Relaxed structures: Hf2Nb3MoN6

Biaxial strain was applied to Hf2Nb3MoN6 in the (001) plane. Positive strain is tensile. Indices refer to the conventional cell of the ordered crystal (Amm2). The atoms and the rest of the lattice relaxed, so that the only stress is the imposed one.

Hf2Nb3MoN6 (Amm2), -1% biaxial strain in the (001) plane, relaxed in r2SCAN:
{"group": "Amm2", "cell": {"a": 5.519, "b": 2.973, "c": 15.65}, "sites": [["Hf", "2a", 0, 0, 0.1087], ["Hf", "2a", 0, 0, 0.7802], ["Mo", "2b", 0.5, 0, 0.5552], ["N", "4c", 0.2573, 0, 0.3345], ["N", "4c", 0.2588, 0, 0.6648], ["N", "4c", 0.2594, 0, 0.0003], ["Nb", "2a", 0, 0, 0.4451], ["Nb", "2b", 0.5, 0, 0.2207], ["Nb", "2b", 0.5, 0, 0.8909]]}

Hf2Nb3MoN6 (Amm2), -1% biaxial strain in the (001) plane, relaxed in PBEsol:
{"group": "Amm2", "cell": {"a": 5.455, "b": 2.961, "c": 15.592}, "sites": [["Hf", "2a", 0, 0, 0.2204], ["Hf", "2a", 0, 0, 0.8911], ["Mo", "2b", 0.5, 0, 0.4445], ["N", "4c", 0.2567, 0, 0.6653], ["N", "4c", 0.2581, 0, 0.9999], ["N", "4c", 0.259, 0, 0.3352], ["Nb", "2a", 0, 0, 0.5553], ["Nb", "2b", 0.5, 0, 0.109], ["Nb", "2b", 0.5, 0, 0.779]]}

Hf2Nb3MoN6 (Amm2), -1% biaxial strain in the (001) plane, relaxed in HSE06:
{"group": "Amm2", "cell": {"a": 5.489, "b": 2.958, "c": 15.582}, "sites": [["Hf", "2a", 0, 0, 0.1085], ["Hf", "2a", 0, 0, 0.7805], ["Mo", "2b", 0.5, 0, 0.5552], ["N", "4c", 0.2585, 0, 0.3348], ["N", "4c", 0.2607, 0, 0.6646], ["N", "4c", 0.2611, 0, 0.0002], ["Nb", "2a", 0, 0, 0.4452], ["Nb", "2b", 0.5, 0, 0.2205], ["Nb", "2b", 0.5, 0, 0.891]]}

Hf2Nb3MoN6 (Amm2), -2% biaxial strain in the (001) plane, relaxed in r2SCAN:
{"group": "Amm2", "cell": {"a": 5.464, "b": 2.943, "c": 15.757}, "sites": [["Hf", "2a", 0, 0, 0.2204], ["Hf", "2a", 0, 0, 0.8917], ["Mo", "2b", 0.5, 0, 0.4446], ["N", "4c", 0.2569, 0, 0.6655], ["N", "4c", 0.2584, 0, 0.3351], ["N", "4c", 0.259, 0, 0.9996], ["Nb", "2a", 0, 0, 0.5553], ["Nb", "2b", 0.5, 0, 0.1088], ["Nb", "2b", 0.5, 0, 0.7789]]}

Hf2Nb3MoN6 (Amm2), -2% biaxial strain in the (001) plane, relaxed in PBEsol:
{"group": "Amm2", "cell": {"a": 5.4, "b": 2.931, "c": 15.707}, "sites": [["Hf", "2a", 0, 0, 0.2209], ["Hf", "2a", 0, 0, 0.8915], ["Mo", "2b", 0.5, 0, 0.4441], ["N", "4c", 0.2562, 0, 0.6653], ["N", "4c", 0.2577, 0, 0.9998], ["N", "4c", 0.2584, 0, 0.3351], ["Nb", "2a", 0, 0, 0.5557], ["Nb", "2b", 0.5, 0, 0.1087], ["Nb", "2b", 0.5, 0, 0.7786]]}

Hf2Nb3MoN6 (Amm2), -2% biaxial strain in the (001) plane, relaxed in HSE06:
{"group": "Amm2", "cell": {"a": 5.433, "b": 2.928, "c": 15.682}, "sites": [["Hf", "2a", 0, 0, 0.2201], ["Hf", "2a", 0, 0, 0.8918], ["Mo", "2b", 0.5, 0, 0.4446], ["N", "4c", 0.2581, 0, 0.6651], ["N", "4c", 0.2604, 0, 0.3353], ["N", "4c", 0.2607, 0, 0.9998], ["Nb", "2a", 0, 0, 0.5552], ["Nb", "2b", 0.5, 0, 0.1087], ["Nb", "2b", 0.5, 0, 0.7791]]}

Hf2Nb3MoN6 (Amm2), -3% biaxial strain in the (001) plane, relaxed in r2SCAN:
{"group": "Amm2", "cell": {"a": 5.408, "b": 2.913, "c": 15.872}, "sites": [["Hf", "2a", 0, 0, 0.1078], ["Hf", "2a", 0, 0, 0.779], ["Mo", "2b", 0.5, 0, 0.5559], ["N", "4c", 0.2564, 0, 0.3345], ["N", "4c", 0.2577, 0, 0.6651], ["N", "4c", 0.2586, 0, 0.0004], ["Nb", "2a", 0, 0, 0.4441], ["Nb", "2b", 0.5, 0, 0.2216], ["Nb", "2b", 0.5, 0, 0.8915]]}

Hf2Nb3MoN6 (Amm2), -3% biaxial strain in the (001) plane, relaxed in PBEsol:
{"group": "Amm2", "cell": {"a": 5.345, "b": 2.901, "c": 15.825}, "sites": [["Hf", "2a", 0, 0, 0.108], ["Hf", "2a", 0, 0, 0.7785], ["Mo", "2b", 0.5, 0, 0.5563], ["N", "4c", 0.2558, 0, 0.3346], ["N", "4c", 0.2574, 0, 0.0002], ["N", "4c", 0.2578, 0, 0.6651], ["Nb", "2a", 0, 0, 0.4437], ["Nb", "2b", 0.5, 0, 0.222], ["Nb", "2b", 0.5, 0, 0.8916]]}

Hf2Nb3MoN6 (Amm2), -3% biaxial strain in the (001) plane, relaxed in HSE06:
{"group": "Amm2", "cell": {"a": 5.378, "b": 2.898, "c": 15.787}, "sites": [["Hf", "2a", 0, 0, 0.1077], ["Hf", "2a", 0, 0, 0.7792], ["Mo", "2b", 0.5, 0, 0.5558], ["N", "4c", 0.2577, 0, 0.3348], ["N", "4c", 0.2597, 0, 0.6649], ["N", "4c", 0.2601, 0, 0.0002], ["Nb", "2a", 0, 0, 0.4443], ["Nb", "2b", 0.5, 0, 0.2214], ["Nb", "2b", 0.5, 0, 0.8918]]}

Hf2Nb3MoN6 (Amm2), -3% biaxial strain in the (001) plane, other dimensions held, relaxed in r2SCAN:
{"group": "Amm2", "cell": {"a": 5.408, "b": 2.913, "c": 15.552}, "sites": [["Hf", "2a", 0, 0, 0.1085], ["Hf", "2a", 0, 0, 0.7791], ["Mo", "2b", 0.5, 0, 0.5557], ["N", "4c", 0.2567, 0, 0.3345], ["N", "4c", 0.2582, 0, 0.665], ["N", "4c", 0.2587, 0, 0.0004], ["Nb", "2a", 0, 0, 0.4445], ["Nb", "2b", 0.5, 0, 0.2215], ["Nb", "2b", 0.5, 0, 0.8912]]}

Hf2Nb3MoN6 (Amm2), -3% biaxial strain in the (001) plane, other dimensions held, relaxed in PBEsol:
{"group": "Amm2", "cell": {"a": 5.345, "b": 2.901, "c": 15.487}, "sites": [["Hf", "2a", 0, 0, 0.1086], ["Hf", "2a", 0, 0, 0.7787], ["Mo", "2b", 0.5, 0, 0.556], ["N", "4c", 0.2561, 0, 0.3346], ["N", "4c", 0.2574, 0, 0.0002], ["N", "4c", 0.2582, 0, 0.665], ["Nb", "2a", 0, 0, 0.4442], ["Nb", "2b", 0.5, 0, 0.2217], ["Nb", "2b", 0.5, 0, 0.8913]]}

Hf2Nb3MoN6 (Amm2), -3% biaxial strain in the (001) plane, other dimensions held, relaxed in HSE06:
{"group": "Amm2", "cell": {"a": 5.378, "b": 2.898, "c": 15.481}, "sites": [["Hf", "2a", 0, 0, 0.1083], ["Hf", "2a", 0, 0, 0.7793], ["Mo", "2b", 0.5, 0, 0.5556], ["N", "4c", 0.2578, 0, 0.3348], ["N", "4c", 0.2601, 0, 0.6648], ["N", "4c", 0.2602, 0, 0.0002], ["Nb", "2a", 0, 0, 0.4446], ["Nb", "2b", 0.5, 0, 0.2213], ["Nb", "2b", 0.5, 0, 0.8913]]}
